Hf2BiSb5 (Cm)

This crystal was derived from HfBi3 (Cmcm) by replacing 83.3% of the Bi by Sb in an ordered pattern.

Method
Structure relaxed by r2SCAN in our DFT code. Relaxed separately: PBEsol (our DFT code) and the machine-learned potential PET-OMat-S.

Computing times, on virtual CPUs of a shared AMD EPYC server
Method | k-points | One run
r2SCAN (our DFT code) | 9×9×4 | 4.1 min on 1 CPU
PBEsol (our DFT code) | 9×9×4 | 2.9 min on 1 CPU
OFR2 (VASP) | 9×9×4 | not given
SCAN (VASP) | 9×9×4 | not given
PET-OMat-S | n/a | under 1 s on 1 CPU
One run is the wall time to compute the 8-atom cell from scratch, at fixed geometry with those k-points, plus any analysis of its bands, orbitals and charges, which differs between methods.

The density of states is a broadened average over interpolated bands, and can be 20% or more from the value at the Fermi level itself.

Properties
Formation energy (eV/atom): r2SCAN gives −0.248, PBEsol gives −0.293, PET-OMat-S gives −0.191
Volume per atom (Å³): r2SCAN gives 25.42, PBEsol gives 24.52, PET-OMat-S gives 25.85
Bulk modulus (GPa): r2SCAN gives 75, PBEsol gives 80, PET-OMat-S gives 72
Density of states within 0.4 eV of E_F (states/eV per atom): r2SCAN gives 0.40, PBEsol gives 0.43
Shear modulus (GPa): r2SCAN gives 43, PBEsol gives 45, PET-OMat-S gives 27

It has no band gap in r2SCAN, and the states at the Fermi level are mainly Sb p and Hf d.

Stability
At 0 K, PBEsol finds no imaginary vibration at the zone centre. Its r2SCAN energy of mixing from HfBi3 and HfSb3 in the Cmcm structure is +6 meV/atom.

Structure
{"space_group": "Cm (No. 8)", "abc_angstrom": [10.468, 4.001, 9.711], "angles": [90, 90.97, 90], "sites": [["Hf", "2a", 0.2223, 0, 0.744], ["Hf", "2a", 0.7705, 0, 0.2577], ["Sb", "2a", 0.9305, 0, 0.7457], ["Sb", "2a", 0.0645, 0, 0.2538], ["Sb", "2a", 0.3606, 0, 0.4758], ["Sb", "2a", 0.631, 0, 0.5252], ["Sb", "2a", 0.6493, 0, 0.9689], ["Bi", "2a", 0.3714, 0, 0.0288]]}